Relaxed structures: GeBi4Te7

In GeBi4Te7, one Bi atom in 12 (site 2 of 2) was replaced by P or Ca. All runs used one cell of 36 atoms, in which the atoms and the lattice relaxed.

P substituting for Bi (site 2 of 2) in GeBi4Te7 (P-3m1), 1 in 12, relaxed in r2SCAN+rVV10:
{"group": "P31m", "cell": {"a": 7.507, "c": 24.29}, "sites": [["Bi", "1a", 0, 0, 0.8442], ["Bi", "2b", "1/3", "2/3", 0.5793], ["Bi", "2b", "1/3", "2/3", 0.8465], ["Bi", "3c", 0, 0.6615, 0.4176], ["Bi", "3c", 0, 0.6662, 0.1537], ["Ge", "3c", 0, 0.3329, 0.9997], ["P", "1a", 0, 0, 0.5981], ["Te", "1a", 0, 0, 0.0671], ["Te", "1a", 0, 0, 0.3464], ["Te", "2b", "1/3", "2/3", 0.0674], ["Te", "2b", "1/3", "2/3", 0.3451], ["Te", "3c", 0, 0.3278, 0.5024], ["Te", "3c", 0, 0.3334, 0.2254], ["Te", "3c", 0, 0.3383, 0.7738], ["Te", "3c", 0, 0.6685, 0.9317], ["Te", "3c", 0, 0.7011, 0.6515]]}

P substituting for Bi (site 2 of 2) in GeBi4Te7 (P-3m1), 1 in 12, relaxed in rVV10:
{"group": "P31m", "cell": {"a": 7.678, "c": 24.129}, "sites": [["Bi", "1a", 0, 0, 0.84], ["Bi", "2b", "1/3", "2/3", 0.5817], ["Bi", "2b", "1/3", "2/3", 0.8424], ["Bi", "3c", 0, 0.6611, 0.4165], ["Bi", "3c", 0, 0.6661, 0.1575], ["Ge", "3c", 0, 0.3327, 0.9996], ["P", "1a", 0, 0, 0.5993], ["Te", "1a", 0, 0, 0.0691], ["Te", "1a", 0, 0, 0.3436], ["Te", "2b", "1/3", "2/3", 0.0694], ["Te", "2b", "1/3", "2/3", 0.3422], ["Te", "3c", 0, 0.3271, 0.5028], ["Te", "3c", 0, 0.3332, 0.2307], ["Te", "3c", 0, 0.3395, 0.7681], ["Te", "3c", 0, 0.669, 0.9291], ["Te", "3c", 0, 0.6993, 0.6546]]}

Ca substituting for Bi (site 2 of 2) in GeBi4Te7 (P-3m1), 1 in 12, relaxed in r2SCAN+rVV10:
{"group": "P31m", "cell": {"a": 7.543, "c": 24.158}, "sites": [["Bi", "1a", 0, 0, 0.8448], ["Bi", "2b", "1/3", "2/3", 0.589], ["Bi", "2b", "1/3", "2/3", 0.8447], ["Bi", "3c", 0, 0.6665, 0.4157], ["Bi", "3c", 0, 0.6673, 0.1549], ["Ca", "1a", 0, 0, 0.579], ["Ge", "3c", 0, 0.3339, 0.9998], ["Te", "1a", 0, 0, 0.0683], ["Te", "1a", 0, 0, 0.3439], ["Te", "2b", "1/3", "2/3", 0.0677], ["Te", "2b", "1/3", "2/3", 0.3429], ["Te", "3c", 0, 0.3308, 0.7733], ["Te", "3c", 0, 0.3318, 0.4988], ["Te", "3c", 0, 0.3336, 0.2267], ["Te", "3c", 0, 0.6647, 0.9327], ["Te", "3c", 0, 0.665, 0.6565]]}

Ca substituting for Bi (site 2 of 2) in GeBi4Te7 (P-3m1), 1 in 12, relaxed in rVV10:
{"group": "P31m", "cell": {"a": 7.71, "c": 24.153}, "sites": [["Bi", "1a", 0, 0, 0.8414], ["Bi", "2b", "1/3", "2/3", 0.59], ["Bi", "2b", "1/3", "2/3", 0.8416], ["Bi", "3c", 0, 0.6664, 0.415], ["Bi", "3c", 0, 0.667, 0.1576], ["Ca", "1a", 0, 0, 0.5795], ["Ge", "3c", 0, 0.3326, 0.9996], ["Te", "1a", 0, 0, 0.0701], ["Te", "1a", 0, 0, 0.3423], ["Te", "2b", "1/3", "2/3", 0.0695], ["Te", "2b", "1/3", "2/3", 0.3412], ["Te", "3c", 0, 0.3313, 0.4997], ["Te", "3c", 0, 0.3314, 0.7693], ["Te", "3c", 0, 0.3339, 0.2304], ["Te", "3c", 0, 0.6646, 0.9308], ["Te", "3c", 0, 0.6691, 0.6582]]}
